Crystal record: IrCuAl2 (Cmmm)

IrCuAl2 was derived from CoCuAl2 (Cmmm; itself made from NiIn by substitution) by replacing Co by Ir.

Structure relaxed by LDA in our DFT code. Relaxed separately: the machine-learned potential SevenNet-l3i5.

Computing times, on virtual CPUs of a shared Intel Xeon (Granite Rapids) server
Method | k-points | One run
LDA (our DFT code) | 8×8×4 | 2.2 min on 1 CPU
LAK (VASP) | 8×8×4 | not given
SevenNet-l3i5 | n/a | under 1 s on 1 CPU
One run is the wall time to compute the 12-atom cell from scratch, at fixed geometry with those k-points, plus any analysis of its bands, orbitals and charges, which differs between methods.

The density of states is a broadened average over interpolated bands, and can be 20% or more from the value at the Fermi level itself.

The crystal is orthorhombic (Cmmm). Its primitive cell in extended XYZ format, in Å:
12
Lattice="2.6399 -4.3277 0 2.6399 4.3277 0 0 0 8.1081" pbc="T T T"
Al 2.64 -1.477 2.039
Al 2.64 1.477 2.039
Al 0 0 0
Al 2.64 -1.477 6.069
Al 2.64 1.477 6.069
Al 0 0 4.054
Ir 2.64 0 0
Ir 1.32 2.164 4.054
Ir 1.32 -2.164 4.054
Cu 1.32 2.164 0
Cu 1.32 -2.164 0
Cu 2.64 0 4.054

At 0 K, LDA finds no imaginary vibration at the zone centre.

Property | LDA | SevenNet-l3i5
Formation energy (eV/atom) | −0.438 | −0.495
Volume per atom (Å³) | 15.44 | 16.35
Bulk modulus (GPa) | n/a | 137
Density of states within 0.4 eV of E_F (states/eV per atom) | 0.39 | n/a
Highest phonon at Γ (cm⁻¹) | 416 | 383

It has no band gap in LDA.

A sample of this composition has been made, with a cell that fits Cmme (Meshi et al., 2010).